Relaxed structures: Ga6As5Sb

One point defect at a time was put into Ga6As5Sb: As vacancy (site 2 of 3); Sb-on-As antisite (site 2 of 3); Ga interstitial. The perfect cell has 24 atoms. Its lattice was held, and the atoms relaxed.

A neutral As vacancy (site 2 of 3) in Ga6As5Sb (Pmm2), 24-atom cell, spin-polarized, relaxed in r2SCAN:
23
Lattice="-4.0661 0 -5.7295 4.0661 0 -5.7295 0 -12.2052 0" pbc="T T T"
Ga 0.002 -6.083 -11.285
As -0.009 -0.054 -10.068
As -0.001 -8.221 -10.031
As 0.05 -3.968 -9.971
Ga 2.033 -3.33 -8.45
As 2.033 -10.392 -7.21
As -2.033 -10.251 -7.182
Sb -2.033 -6.105 -7.163
Sb 2.033 -5.874 -7.175
As -2.033 -1.996 -7.208
Ga 0.004 -10.227 -5.776
Ga -0.032 -2.057 -5.774
Ga -0.002 -6.083 -5.555
As 0.001 -8.221 -4.302
As 0.009 -0.054 -4.338
As -0.05 -3.968 -4.242
Ga -2.033 -8.255 -2.866
Ga 2.033 -8.279 -2.907
Ga 2.033 -3.949 -2.944
Ga -2.033 -0.412 -2.878
Ga 2.033 -0.017 -2.925
Ga -0.004 -10.227 -0.047
Ga 0.032 -2.057 -0.044

A neutral As vacancy (site 2 of 3) in Ga6As5Sb (Pmm2), 24-atom cell, spin-polarized, relaxed in PBEsol:
23
Lattice="-4.0592 0 -5.7188 4.0592 0 -5.7188 0 -12.1954 0" pbc="T T T"
Ga 0.006 -6.063 -11.219
As -0.037 -0.1 -10.102
As -0.001 -8.218 -10.013
As 0.1 -3.965 -9.9
Ga 2.03 -8.217 -8.564
Ga 2.03 -3.193 -8.263
As 2.03 -10.365 -7.218
As -2.03 -10.262 -7.176
Sb -2.03 -6.095 -7.155
Sb 2.03 -5.816 -7.163
As -2.03 -2.015 -7.187
Ga 0.005 -10.231 -5.772
Ga 0.048 -2.131 -5.83
Ga -0.006 -6.063 -5.5
As 0.037 -0.1 -4.383
As 0.001 -8.218 -4.294
As -0.1 -3.965 -4.181
Ga 2.03 -3.944 -2.961
Ga -2.03 -0.338 -2.957
Ga 2.03 -8.278 -2.887
Ga 2.03 -0.045 -2.928
Ga -0.005 -10.231 -0.053
Ga -0.048 -2.131 -0.111

A neutral Sb-on-As antisite (site 2 of 3) in Ga6As5Sb (Pmm2), 24-atom cell, relaxed in r2SCAN:
24
Lattice="-4.0661 0 -5.7295 4.0661 0 -5.7295 0 -12.2052 0" pbc="T T T"
Ga -0.006 -6.117 -11.309
As 0.001 -12.167 -10.035
As -0.001 -8.216 -10.028
As -0.002 -4.027 -10.018
As -2.033 -10.221 -7.165
As 2.033 -10.18 -7.167
Sb 2.033 -6.154 -7.159
Sb -2.033 -6.111 -7.159
As -2.033 -1.974 -7.16
Sb 2.033 -1.977 -7.162
Ga 0.007 -10.187 -5.776
Ga -3.979 -2.003 -5.682
Ga -0.087 -2.003 -5.682
Ga 0.006 -6.117 -5.579
As -0.001 -12.167 -4.306
As 0.001 -8.216 -4.298
As 0.002 -4.027 -4.288
Ga 2.033 -12.195 -2.884
Ga -2.033 -12.082 -2.939
Ga -2.033 -8.271 -2.923
Ga 2.033 -8.272 -2.909
Ga -2.033 -4.061 -2.945
Ga 2.033 -3.941 -2.889
Ga -0.007 -10.187 -0.046

A neutral Sb-on-As antisite (site 2 of 3) in Ga6As5Sb (Pmm2), 24-atom cell, relaxed in PBEsol:
24
Lattice="-4.0592 0 -5.7188 4.0592 0 -5.7188 0 -12.1954 0" pbc="T T T"
Ga -0.007 -6.112 -11.287
As -0.001 -12.157 -10.016
As -0.002 -8.209 -10.009
As -0.003 -4.024 -9.999
As -2.03 -10.213 -7.15
As 2.03 -10.172 -7.152
Sb 2.03 -6.151 -7.147
Sb -2.03 -6.105 -7.147
As -2.03 -1.972 -7.147
Sb 2.03 -1.974 -7.149
Ga 0.007 -10.179 -5.765
Ga -3.972 -2.002 -5.671
Ga -0.088 -2.002 -5.671
Ga 0.007 -6.112 -5.568
As 0.001 -12.157 -4.298
As 0.002 -8.209 -4.291
As 0.003 -4.024 -4.28
Ga 2.03 -12.185 -2.879
Ga -2.03 -12.071 -2.934
Ga -2.03 -8.265 -2.919
Ga 2.03 -8.266 -2.903
Ga -2.03 -4.058 -2.938
Ga 2.03 -3.937 -2.883
Ga -0.007 -10.179 -0.046

A neutral Ga interstitial in Ga6As5Sb (Pmm2), 24-atom cell, relaxed in r2SCAN:
25
Lattice="-4.0661 0 -5.7295 4.0661 0 -5.7295 0 -12.2052 0" pbc="T T T"
Ga 0 -6.288 -11.253
As 0 -3.993 -10.111
As 0 -12.129 -9.978
As 0 -8.319 -9.955
Sb -1.983 -6.163 -7.181
Sb 1.983 -6.163 -7.181
As -2.006 -1.932 -7.181
As 2.006 -1.932 -7.181
As -2.037 -10.239 -7.133
As 2.037 -10.239 -7.133
Ga 0 -1.936 -5.761
Ga 0 -10.201 -5.749
Ga 0 -6.104 -5.508
As 0 -12.18 -4.295
As 0 -8.228 -4.295
As 0 -3.955 -4.349
Ga -2.104 -3.916 -2.964
Ga 2.104 -3.916 -2.964
Ga -2.019 -12.168 -2.887
Ga 2.019 -12.168 -2.887
Ga -2.006 -8.336 -2.897
Ga 2.006 -8.336 -2.897
Ga 0 -4.11 -1.398
Ga 0 -10.212 -0.032
Ga 0 -1.833 -0.006

A neutral Ga interstitial in Ga6As5Sb (Pmm2), 24-atom cell, relaxed in PBEsol:
25
Lattice="-4.0592 0 -5.7188 4.0592 0 -5.7188 0 -12.1954 0" pbc="T T T"
Ga 0 -1.81 -11.432
Ga 0 -6.289 -11.239
As 0 -3.99 -10.126
As 0 -12.105 -9.94
As 0 -8.312 -9.926
Ga -1.942 -3.919 -8.69
Ga 1.942 -3.919 -8.69
Sb -1.98 -6.152 -7.172
Sb 1.98 -6.152 -7.172
As -2.009 -1.945 -7.165
As 2.009 -1.945 -7.165
As -2.035 -10.232 -7.115
As 2.035 -10.232 -7.115
Ga 0 -10.195 -5.737
Ga 0 -1.943 -5.749
Ga 0 -6.096 -5.497
As 0 -12.175 -4.289
As 0 -8.221 -4.291
As 0 -3.954 -4.33
Ga -2.008 -12.164 -2.874
Ga 2.008 -12.164 -2.874
Ga -1.999 -8.329 -2.888
Ga 1.999 -8.329 -2.888
Ga 0 -4.088 -1.413
Ga 0 -10.198 -0.026
